Computed properties of CaYRu2Si2 (P4mm)

This crystal was built from LaYRu2Si2 (P4mm) by replacing La by Ca.

How was it computed?
The geometry is from r2SCAN (500 eV cutoff) under symmetry constraints. Values from the hybrid HSE06 follow a separate relaxation.

Computing times, on virtual CPUs of a shared Intel Xeon server
Method | k-points | One run
r2SCAN | 9×9×6 | 72 s on 1 CPU
r2SCAN+SOC | 9×9×6 | 3.6 min on 1 CPU
HSE06 | 7×7×5 | 1.9 min on 2 CPUs
PBEsol+DMFT (w2dynamics) | 10×10×6 | not given
One run is the wall time to compute the 6-atom cell from scratch, at fixed geometry with those k-points, plus any analysis of its bands, orbitals and charges, which differs between methods. DMFT's k-points and times are for primitive cells, which can have fewer atoms, and one run covers its bands and all the iterations of its loop.

The plasma energy is the unscreened one, from the bands' slopes on the Fermi surface, which was sampled on a fine grid of its own, and not on the k-mesh. It is not the plasmon's energy, which is shifted by transitions between bands. Among metals that have been measured, Drude fits to optical data mostly come within 10% of such values for simple and noble metals. They are up to about 40% lower for transition metals and their compounds, and lower still for strongly correlated ones. The mean over directions is a root mean square. The resistivity is only the part that phonons cause in a perfect, ordered crystal, by the Boltzmann equation with harmonic phonons and no thermal expansion. In tests, half of 74 compounds measured 1.1 to 2 times r2SCAN's value, or 1.2 to 2.1 times PBEsol's, in part from their defects. A quarter measured more, carbides often several times as much, and a few about a third less than was computed. The mean over directions is the inverse of the mean conductivity, and is near a polycrystal's value. HSE06 tends to make a metal's bands too wide and its moments too large, so a GGA is often nearer to measurement.

What does the calculation predict?
Property | r2SCAN | HSE06
Formation energy (eV/atom) | −0.793 | −0.859
Volume per atom (Å³) | 19.51 | 19.43
Resistivity from phonons at 300 K (mean over directions), in μΩ cm | 43.3 | n/a
Drude plasma energy (mean over directions), in eV | 2.85 | n/a

It has no band gap in r2SCAN. It has none in HSE06 either. Dynamical mean-field theory (PBEsol+DMFT in w2dynamics; U = 4.7 eV and J = 0.62 eV on Ru d) describes the paramagnet at 600 K. Such results depend on U and J. The paramagnet is a Fermi liquid. It has a mass enhancement of 1.0 and no large unscreened d moment.

What is known of its stability?
At 0 K, r2SCAN finds no imaginary vibration in a supercell of 108 atoms.

Where are the atoms?
Tetragonal, P4mm (No. 99), with a = 4.238 Å, c = 6.515 Å
Si 1a (0, 0, 0.489), 1b (1/2, 1/2, 0.846)
Y 1b (1/2, 1/2, 0.356)
Ru 2c (0, 1/2, 0.667)
Ca 1a (0, 0, 0.995)